Relaxed structures: CdHgTe2

Shear strain was applied to CdHgTe2 between [11-20] and [1-100]. The strain is the decrease of the right angle between them, in hundredths of a radian. Only the atoms relaxed in the strained cells.

CdHgTe2 (P3m1), relaxed in PBE (VASP):
{"group": "P3m1", "cell": {"a": 4.691, "c": 30.754}, "sites": [["Cd", "1a", 0, 0, 0.2497], ["Cd", "1a", 0, 0, 0.9998], ["Cd", "1b", "1/3", "2/3", 0.6255], ["Cd", "1b", "1/3", "2/3", 0.8753], ["Hg", "1a", 0, 0, 0.5002], ["Hg", "1a", 0, 0, 0.7502], ["Hg", "1b", "1/3", "2/3", 0.1245], ["Hg", "1b", "1/3", "2/3", 0.3746], ["Te", "1a", 0, 0, 0.1562], ["Te", "1a", 0, 0, 0.4064], ["Te", "1a", 0, 0, 0.6563], ["Te", "1a", 0, 0, 0.9062], ["Te", "1b", "1/3", "2/3", 0.0307], ["Te", "1b", "1/3", "2/3", 0.2807], ["Te", "1b", "1/3", "2/3", 0.5318], ["Te", "1b", "1/3", "2/3", 0.7817]]}

CdHgTe2 (P3m1), +1.8% shear strain between [11-20] and [1-100], relaxed in PBE (VASP):
16
Lattice="2.3823 4.084 0 4.6914 0.0422 0 0 0 -30.7544" pbc="T T T"
Cd 1.186 0.689 -30.747
Te 1.156 0.687 -27.871
Cd 5.891 3.437 -26.919
Te 5.917 3.437 -24.041
Hg 1.182 0.687 -23.072
Te 1.155 0.687 -20.184
Cd 5.89 3.437 -19.237
Te 5.914 3.437 -16.355
Hg 1.177 0.687 -15.383
Te 1.156 0.689 -12.499
Hg 5.894 3.44 -11.52
Te 5.918 3.439 -8.634
Cd 1.183 0.689 -7.681
Te 1.157 0.689 -4.805
Hg 5.893 3.44 -3.829
Te 5.92 3.439 -0.945

CdHgTe2 (P3m1), +3.6% shear strain between [11-20] and [1-100], relaxed in PBE (VASP):
16
Lattice="2.4188 4.1051 0 4.6914 0.0844 0 0 0 -30.7544" pbc="T T T"
Cd 1.202 0.697 -30.747
Te 1.137 0.7 -27.871
Cd 5.914 3.492 -26.918
Te 5.974 3.488 -24.042
Hg 1.196 0.695 -23.072
Te 1.132 0.7 -20.185
Cd 5.91 3.493 -19.236
Te 5.969 3.488 -16.356
Hg 1.19 0.695 -15.382
Te 1.133 0.701 -12.499
Hg 5.914 3.494 -11.519
Te 5.977 3.489 -8.635
Cd 1.199 0.697 -7.68
Te 1.137 0.702 -4.805
Hg 5.916 3.495 -3.829
Te 5.98 3.489 -0.946

CdHgTe2 (P3m1), +5.4% shear strain between [11-20] and [1-100], relaxed in PBE (VASP):
16
Lattice="2.4554 4.1262 0 4.6914 0.1267 0 0 0 -30.7544" pbc="T T T"
Cd 1.215 0.705 -30.746
Te 1.122 0.714 -27.872
Cd 5.942 3.548 -26.918
Te 6.031 3.539 -24.043
Hg 1.211 0.703 -23.071
Te 1.114 0.715 -20.186
Cd 5.935 3.549 -19.236
Te 6.024 3.538 -16.357
Hg 1.203 0.702 -15.381
Te 1.111 0.715 -12.5
Hg 5.934 3.551 -11.518
Te 6.031 3.538 -8.636
Cd 1.211 0.703 -7.68
Te 1.117 0.715 -4.806
Hg 5.938 3.551 -3.828
Te 6.035 3.54 -0.946
